Relaxed structures: ScNi2B2C

Films of ScNi2B2C with (100) faces were cut to different thicknesses. Each has the bulk's composition, and bare surfaces. Indices refer to the conventional cell of the ordered crystal (I4/mmm). The in-plane lattice was held at the bulk's, and all atoms relaxed.

ScNi2B2C (I4/mmm), relaxed in r2SCAN:
{"group": "I4/mmm", "cell": {"a": 3.362, "c": 10.614}, "sites": [["B", "4e", 0, 0, 0.1395], ["C", "2a", 0, 0, 0], ["Ni", "4d", 0, 0.5, 0.25], ["Sc", "2b", 0, 0, 0.5]]}

ScNi2B2C (I4/mmm), relaxed in r2SCAN+rVV10:
{"group": "I4/mmm", "cell": {"a": 3.354, "c": 10.602}, "sites": [["B", "4e", 0, 0, 0.1396], ["C", "2a", 0, 0, 0], ["Ni", "4d", 0, 0.5, 0.25], ["Sc", "2b", 0, 0, 0.5]]}

The (100) surface of ScNi2B2C (I4/mmm), 5.0 Å film, relaxed in r2SCAN:
18
Lattice="3.3623 0 0 0 10.6124 0 0 0 16.3476" pbc="T T F"
C 1.681 5.306 6.439
Ni 0 2.729 6.507
Ni 0 7.883 6.507
B 1.681 3.878 6.599
B 1.681 6.734 6.599
Sc 1.681 0 6.682
C 0 0 8.174
B 0 1.519 8.174
Ni 1.681 2.623 8.174
Sc 0 5.306 8.174
Ni 1.681 7.99 8.174
B 0 9.094 8.174
Sc 1.681 0 9.666
B 1.681 3.878 9.749
B 1.681 6.734 9.749
Ni 0 2.729 9.841
Ni 0 7.883 9.841
C 1.681 5.306 9.909

The (100) surface of ScNi2B2C (I4/mmm), 5.0 Å film, relaxed in PBEsol:
18
Lattice="3.349 0 0 0 10.5618 0 0 0 16.3476" pbc="T T F"
C 1.675 5.281 6.448
Ni 0 2.711 6.504
Ni 0 7.851 6.504
B 1.675 3.847 6.595
B 1.675 6.715 6.595
Sc 1.675 0 6.695
C 0 0 8.174
B 0 1.517 8.174
Ni 1.675 2.606 8.174
Sc 0 5.281 8.174
Ni 1.675 7.956 8.174
B 0 9.045 8.174
Sc 1.675 0 9.653
Ni 0 2.711 9.843
B 1.675 3.847 9.753
B 1.675 6.715 9.753
Ni 0 7.851 9.843
C 1.675 5.281 9.9

The (100) surface of ScNi2B2C (I4/mmm), 5.0 Å film, relaxed in r2SCAN+rVV10:
18
Lattice="3.3541 0 0 0 10.602 0 0 0 16.3476" pbc="T T F"
C 1.677 5.301 6.437
Ni 0 2.721 6.505
Ni 0 7.881 6.505
B 1.677 3.873 6.597
B 1.677 6.729 6.597
Sc 1.677 0 6.678
C 0 0 8.174
B 0 1.518 8.174
Ni 1.677 2.623 8.174
Sc 0 5.301 8.174
Ni 1.677 7.979 8.174
B 0 9.084 8.174
Sc 1.677 0 9.669
Ni 0 2.721 9.843
B 1.677 3.873 9.751
B 1.677 6.729 9.751
Ni 0 7.881 9.843
C 1.677 5.301 9.911

The (100) surface of ScNi2B2C (I4/mmm), 6.7 Å film, relaxed in r2SCAN:
24
Lattice="3.3623 0 0 0 10.6124 0 0 0 18.0214" pbc="T T F"
C 1.681 5.306 6.427
Ni 0 2.724 6.488
B 1.681 3.863 6.53
B 1.681 6.75 6.53
Ni 0 7.889 6.488
Sc 1.681 0 6.821
Sc 0 5.306 8.02
C 0 0 8.228
B 0 1.509 8.153
Ni 1.681 2.637 8.154
Ni 1.681 7.976 8.154
B 0 9.103 8.153
C 1.681 5.306 9.793
Ni 0 2.67 9.868
B 1.681 3.797 9.868
B 1.681 6.815 9.868
Ni 0 7.943 9.868
Sc 1.681 0 10.002
Sc 0 5.306 11.201
B 0 1.443 11.492
Ni 1.681 2.582 11.533
Ni 1.681 8.03 11.533
B 0 9.169 11.492
C 0 0 11.594

The (100) surface of ScNi2B2C (I4/mmm), 6.7 Å film, relaxed in PBEsol:
24
Lattice="3.349 0 0 0 10.5618 0 0 0 18.0214" pbc="T T F"
C 1.675 5.281 6.424
Ni 0 2.702 6.487
B 1.675 3.833 6.525
B 1.675 6.729 6.525
Ni 0 7.86 6.487
Sc 1.675 0 6.855
Sc 0 5.281 8.008
B 0 1.508 8.157
Ni 1.675 2.626 8.155
Ni 1.675 7.936 8.155
B 0 9.053 8.157
C 0 0 8.261
C 1.675 5.281 9.76
Ni 0 2.655 9.866
B 1.675 3.773 9.864
B 1.675 6.789 9.864
Ni 0 7.907 9.866
Sc 1.675 0 10.014
Sc 0 5.281 11.166
B 0 1.448 11.496
Ni 1.675 2.579 11.534
Ni 1.675 7.983 11.534
B 0 9.114 11.496
C 0 0 11.598

The (100) surface of ScNi2B2C (I4/mmm), 6.7 Å film, relaxed in r2SCAN+rVV10:
24
Lattice="3.3541 0 0 0 10.602 0 0 0 18.0214" pbc="T T F"
C 1.677 5.301 6.427
Ni 0 2.716 6.489
B 1.677 3.858 6.529
B 1.677 6.745 6.529
Ni 0 7.886 6.489
Sc 1.677 0 6.817
Sc 0 5.301 8.024
C 0 0 8.232
B 0 1.508 8.156
Ni 1.677 2.636 8.155
Ni 1.677 7.966 8.155
B 0 9.094 8.156
C 1.677 5.301 9.79
Ni 0 2.665 9.867
B 1.677 3.793 9.865
B 1.677 6.809 9.865
Ni 0 7.937 9.867
Sc 1.677 0 9.997
Sc 0 5.301 11.204
B 0 1.443 11.492
Ni 1.677 2.585 11.533
Ni 1.677 8.017 11.533
B 0 9.159 11.492
C 0 0 11.595

The (100) surface of ScNi2B2C (I4/mmm), 8.4 Å film, relaxed in r2SCAN:
30
Lattice="3.3623 0 0 0 10.6124 0 0 0 19.6952" pbc="T T F"
Ni 0 2.725 6.481
B 1.681 3.869 6.54
C 1.681 5.306 6.456
B 1.681 6.744 6.54
Ni 0 7.888 6.481
Sc 1.681 0 6.731
B 0 1.506 8.126
Ni 1.681 2.64 8.143
Sc 0 5.306 8.123
Ni 1.681 7.973 8.143
B 0 9.107 8.126
C 0 0 8.171
Sc 1.681 0 9.848
Ni 0 2.646 9.848
B 1.681 3.827 9.848
C 1.681 5.306 9.848
B 1.681 6.785 9.848
Ni 0 7.967 9.848
C 0 0 11.524
B 0 1.506 11.569
Ni 1.681 2.64 11.552
Sc 0 5.306 11.572
Ni 1.681 7.973 11.552
B 0 9.107 11.569
Sc 1.681 0 12.964
Ni 0 2.725 13.214
B 1.681 3.869 13.156
C 1.681 5.306 13.239
B 1.681 6.744 13.156
Ni 0 7.888 13.214

The (100) surface of ScNi2B2C (I4/mmm), 8.4 Å film, relaxed in PBEsol:
30
Lattice="3.349 0 0 0 10.5618 0 0 0 19.6952" pbc="T T F"
Ni 0 2.707 6.482
B 1.675 3.838 6.544
C 1.675 5.281 6.469
B 1.675 6.724 6.544
Ni 0 7.855 6.482
Sc 1.675 0 6.755
B 0 1.504 8.129
Ni 1.675 2.628 8.149
Sc 0 5.281 8.132
Ni 1.675 7.934 8.149
B 0 9.057 8.129
C 0 0 8.19
Sc 1.675 0 9.848
Ni 0 2.63 9.848
B 1.675 3.8 9.848
C 1.675 5.281 9.848
B 1.675 6.762 9.848
Ni 0 7.932 9.848
C 0 0 11.505
Ni 1.675 2.628 11.547
Ni 1.675 7.934 11.547
B 0 1.504 11.566
Sc 0 5.281 11.564
B 0 9.057 11.566
Sc 1.675 0 12.94
Ni 0 2.707 13.213
B 1.675 3.838 13.151
C 1.675 5.281 13.226
B 1.675 6.724 13.151
Ni 0 7.855 13.213

The (100) surface of ScNi2B2C (I4/mmm), 8.4 Å film, relaxed in r2SCAN+rVV10:
30
Lattice="3.3541 0 0 0 10.602 0 0 0 19.6952" pbc="T T F"
Ni 0 2.717 6.483
B 1.677 3.863 6.541
C 1.677 5.301 6.459
B 1.677 6.739 6.541
Ni 0 7.885 6.483
Sc 1.677 0 6.728
B 0 1.505 8.13
Ni 1.677 2.639 8.146
Sc 0 5.301 8.127
Ni 1.677 7.963 8.146
B 0 9.097 8.13
C 0 0 8.175
Sc 1.677 0 9.848
Ni 0 2.642 9.848
B 1.677 3.823 9.848
C 1.677 5.301 9.848
B 1.677 6.779 9.848
Ni 0 7.96 9.848
C 0 0 11.52
Ni 1.677 2.639 11.549
Ni 1.677 7.963 11.549
B 0 1.505 11.565
Sc 0 5.301 11.568
B 0 9.097 11.565
Sc 1.677 0 12.967
Ni 0 2.717 13.212
B 1.677 3.863 13.154
C 1.677 5.301 13.237
B 1.677 6.739 13.154
Ni 0 7.885 13.212

The (100) surface of ScNi2B2C (I4/mmm), 10.0 Å film, relaxed in r2SCAN:
36
Lattice="3.3623 0 0 0 10.6124 0 0 0 21.3689" pbc="T T F"
C 1.681 5.306 6.433
Ni 0 2.714 6.471
B 1.681 3.867 6.524
B 1.681 6.746 6.524
Ni 0 7.898 6.471
Sc 1.681 0 6.789
B 0 1.504 8.12
Ni 1.681 2.634 8.132
Sc 0 5.306 8.069
Ni 1.681 7.978 8.132
B 0 9.108 8.12
C 0 0 8.232
Ni 0 2.651 9.835
B 1.681 3.824 9.816
C 1.681 5.306 9.806
B 1.681 6.789 9.816
Ni 0 7.962 9.835
Sc 1.681 0 9.939
Sc 0 5.306 11.43
Ni 1.681 2.656 11.534
Ni 1.681 7.957 11.534
C 0 0 11.562
B 0 1.483 11.553
B 0 9.13 11.553
C 1.681 5.306 13.137
Ni 0 2.672 13.237
B 1.681 3.802 13.249
B 1.681 6.811 13.249
Ni 0 7.941 13.237
Sc 1.681 0 13.3
Sc 0 5.306 14.58
B 0 1.44 14.845
B 0 9.173 14.845
C 0 0 14.936
Ni 1.681 2.592 14.898
Ni 1.681 8.02 14.898

The (100) surface of ScNi2B2C (I4/mmm), 10.0 Å film, relaxed in PBEsol:
36
Lattice="3.349 0 0 0 10.5618 0 0 0 21.3689" pbc="T T F"
C 1.675 5.281 6.444
Ni 0 2.693 6.475
B 1.675 3.836 6.529
B 1.675 6.725 6.529
Ni 0 7.868 6.475
Sc 1.675 0 6.82
B 0 1.503 8.127
Ni 1.675 2.622 8.14
Sc 0 5.281 8.08
Ni 1.675 7.94 8.14
B 0 9.058 8.127
C 0 0 8.264
Ni 0 2.633 9.839
B 1.675 3.797 9.815
C 1.675 5.281 9.795
B 1.675 6.765 9.815
Ni 0 7.928 9.839
Sc 1.675 0 9.951
Sc 0 5.281 11.418
Ni 1.675 2.647 11.53
Ni 1.675 7.914 11.53
C 0 0 11.574
B 0 1.484 11.554
B 0 9.078 11.554
C 1.675 5.281 13.105
Ni 0 2.659 13.229
B 1.675 3.778 13.242
B 1.675 6.784 13.242
Ni 0 7.903 13.229
Sc 1.675 0 13.289
Sc 0 5.281 14.549
B 0 1.445 14.84
B 0 9.117 14.84
C 0 0 14.925
Ni 1.675 2.587 14.894
Ni 1.675 7.974 14.894

The (100) surface of ScNi2B2C (I4/mmm), 10.0 Å film, relaxed in r2SCAN+rVV10:
36
Lattice="3.3541 0 0 0 10.602 0 0 0 21.3689" pbc="T T F"
C 1.677 5.301 6.437
Ni 0 2.706 6.476
B 1.677 3.861 6.527
B 1.677 6.741 6.527
Ni 0 7.896 6.476
Sc 1.677 0 6.787
B 0 1.503 8.126
Ni 1.677 2.634 8.138
Sc 0 5.301 8.076
Ni 1.677 7.968 8.138
B 0 9.099 8.126
C 0 0 8.238
Ni 0 2.647 9.837
B 1.677 3.819 9.817
C 1.677 5.301 9.807
B 1.677 6.783 9.817
Ni 0 7.955 9.837
Sc 1.677 0 9.938
Sc 0 5.301 11.431
Ni 1.677 2.654 11.532
Ni 1.677 7.948 11.532
C 0 0 11.562
B 0 1.482 11.552
B 0 9.12 11.552
C 1.677 5.301 13.131
Ni 0 2.667 13.231
B 1.677 3.798 13.243
B 1.677 6.804 13.243
Ni 0 7.935 13.231
Sc 1.677 0 13.293
Sc 0 5.301 14.582
B 0 1.44 14.842
B 0 9.162 14.842
C 0 0 14.932
Ni 1.677 2.595 14.893
Ni 1.677 8.007 14.893
